Relaxed structures: TiMo3N2

Films of TiMo3N2 with (100) faces were cut to different thicknesses. Each has the bulk's composition, and bare surfaces. Indices refer to the conventional cell of the ordered crystal (Imm2). On the tetragonal axes of the simpler crystal in which Ti and Mo aren't told apart, (100) is of the type {100}. The in-plane lattice was held at the bulk's, and all atoms relaxed.

The (100) surface of TiMo3N2 (Imm2), 4.2 Å film, relaxed in PBE (VASP):
12
Lattice="4.2628 0 0 0 7.978 0 0 0 15.1225" pbc="T T F"
N 2.131 0.079 6.378
N 0 5.894 6.379
Ti 2.131 2.109 6.633
Mo 2.131 5.869 6.601
Mo 0 0.144 6.651
Mo 0 3.856 6.686
Mo 2.131 7.845 8.436
Mo 0 1.88 8.521
Mo 2.131 4.132 8.472
Ti 0 6.098 8.49
N 2.131 1.905 8.744
N 0 4.068 8.744

The (100) surface of TiMo3N2 (Imm2), 6.4 Å film, relaxed in PBE (VASP):
18
Lattice="4.2628 0 0 0 7.978 0 0 0 17.2449" pbc="T T F"
N 0 5.889 6.326
N 2.131 0.082 6.412
Ti 2.131 2.101 6.605
Mo 0 3.882 6.631
Mo 2.131 5.964 6.581
Mo 0 7.957 6.602
Mo 0 1.799 8.622
N 2.131 2.043 8.622
N 0 3.97 8.622
Mo 2.131 4.253 8.622
Ti 0 6.06 8.622
Mo 2.131 7.909 8.622
Ti 2.131 2.101 10.64
Mo 0 3.882 10.614
Mo 0 7.957 10.643
Mo 2.131 5.964 10.664
N 2.131 0.082 10.833
N 0 5.889 10.919

The (100) surface of TiMo3N2 (Imm2), 8.5 Å film, relaxed in PBE (VASP):
24
Lattice="4.2628 0 0 0 7.978 0 0 0 19.3674" pbc="T T F"
N 0 5.889 6.321
N 2.131 0.075 6.421
Ti 2.131 2.083 6.599
Mo 0 3.903 6.618
Mo 2.131 5.941 6.595
Mo 0 7.957 6.644
Mo 2.131 4.193 8.539
N 2.131 2.019 8.622
N 0 3.985 8.633
Ti 0 6.048 8.633
Mo 2.131 7.89 8.576
Mo 0 1.874 8.652
Ti 2.131 2.059 10.734
Mo 2.131 5.863 10.716
N 0 6.008 10.745
N 2.131 7.974 10.734
Mo 0 0.204 10.829
Mo 0 3.901 10.791
Mo 2.131 3.968 12.723
Mo 2.131 7.892 12.749
Mo 0 1.952 12.772
Ti 0 6.072 12.768
N 0 4.064 12.946
N 2.131 1.9 13.046
